Relaxed structures: BaSrCr2O6

Biaxial strain was applied to BaSrCr2O6 in the (001) plane. Positive strain is tensile. The atoms and the rest of the lattice relaxed, so that the only stress is the imposed one.

BaSrCr2O6 (Fm-3m), +1% biaxial strain in the (001) plane, spin-polarized, relaxed in PBEsol (VASP):
{"group": "I4/mmm", "cell": {"a": 5.485, "c": 7.617}, "sites": [["Ba", "2b", 0, 0, 0.5], ["Cr", "4d", 0, 0.5, 0.25], ["O", "4c", 0, 0.5, 0], ["O", "8f", 0.25, 0.25, 0.25], ["Sr", "2a", 0, 0, 0]]}

BaSrCr2O6 (Fm-3m), +2% biaxial strain in the (001) plane, spin-polarized, relaxed in PBEsol (VASP):
{"group": "I-4m2", "cell": {"a": 5.54, "c": 7.557}, "sites": [["Ba", "2b", 0, 0, 0.5], ["Cr", "2c", 0, 0.5, 0.25], ["Cr", "2d", 0, 0.5, 0.75], ["O", "4f", 0, 0.5, 0.5001], ["O", "8h", 0.2499, 0.2501, 0.25], ["Sr", "2a", 0, 0, 0]]}

BaSrCr2O6 (Fm-3m), +3% biaxial strain in the (001) plane, spin-polarized, relaxed in PBEsol (VASP):
{"group": "I4/mmm", "cell": {"a": 5.594, "c": 7.5}, "sites": [["Ba", "2b", 0, 0, 0.5], ["Cr", "4d", 0, 0.5, 0.25], ["O", "4c", 0, 0.5, 0], ["O", "8f", 0.25, 0.25, 0.25], ["Sr", "2a", 0, 0, 0]]}

BaSrCr2O6 (Fm-3m), +3% biaxial strain in the (001) plane, other dimensions held, spin-polarized, relaxed in PBEsol (VASP):
{"group": "I4/mmm", "cell": {"a": 5.594, "c": 7.681}, "sites": [["Ba", "2b", 0, 0, 0.5], ["Cr", "4d", 0, 0.5, 0.25], ["O", "4c", 0, 0.5, 0], ["O", "8f", 0.25, 0.25, 0.25], ["Sr", "2a", 0, 0, 0]]}
